Crystal record: Y3ZrP4 (Cmmm)

The starting structure is a calculated one from the Alexandria database (agm003559732).

Our DFT code relaxed the cell in r2SCAN, with our DFT code's soft PAW datasets, plane waves to 500 eV, Gaussian smearing of 0.1 eV. A copy was also relaxed with the hybrid HSE06 (our DFT code) and PBEsol (our DFT code).

Computing times, on virtual CPUs of a shared AMD EPYC server
Method | k-points | One run
r2SCAN (our DFT code) | 6×6×10 | 48 s on 1 CPU
PBEsol (our DFT code) | 6×6×10 | 38 s on 1 CPU
mBEEF (VASP) | 6×6×10 | not given
r2SCAN+SOC (our DFT code) | 6×6×10 | 79 s on 2 CPUs
HSE06 (our DFT code) | 5×5×8 | 60 s on 4 CPUs
One run is the wall time to compute the 8-atom cell from scratch, at fixed geometry with those k-points, plus any analysis of its bands, orbitals and charges, which differs between methods.

The formation energy's elemental references include orthorhombic P. The resistivity is only the part that phonons cause in a perfect, ordered crystal, by the Boltzmann equation with harmonic phonons and no thermal expansion. In tests, half of 74 compounds measured 1.1 to 2 times r2SCAN's value, or 1.2 to 2.1 times PBEsol's, in part from their defects. A quarter measured more, carbides often several times as much, and a few about a third less than was computed. The mean over directions is the inverse of the mean conductivity, and is near a polycrystal's value. HSE06 tends to make a metal's bands too wide and its moments too large, so a GGA is often nearer to measurement.

data_Y3ZrP4
_symmetry_space_group_name_H-M 'Cmmm'
_symmetry_Int_Tables_number 65
_cell_length_a 7.896
_cell_length_b 11.125
_cell_length_c 3.929
_cell_angle_alpha 90
_cell_angle_beta 90
_cell_angle_gamma 90
loop_
_atom_site_label
_atom_site_fract_x
_atom_site_fract_y
_atom_site_fract_z
P1 0.2613 0 0.5
P2 0 0.2562 0
Y1 0 0 0
Y2 0.25 0.25 0.5
Zr1 0 0.5 0

At 0 K, r2SCAN finds no imaginary vibration in a supercell of 96 atoms.

Property | Method and value
Formation energy (eV/atom) | r2SCAN gives −1.799, HSE06 gives −1.779, PBEsol gives −1.632
Volume per atom (Å³) | r2SCAN gives 21.57, HSE06 gives 21.31, PBEsol gives 20.75
Resistivity from phonons at 300 K (mean over directions), in μΩ cm | r2SCAN gives 18.5, PBEsol gives 17.3
Bulk modulus (GPa) | HSE06 gives 104, PBEsol gives 105

It has no band gap in r2SCAN, and the states at the Fermi level are mainly Y d and Zr d. It has none in HSE06 either.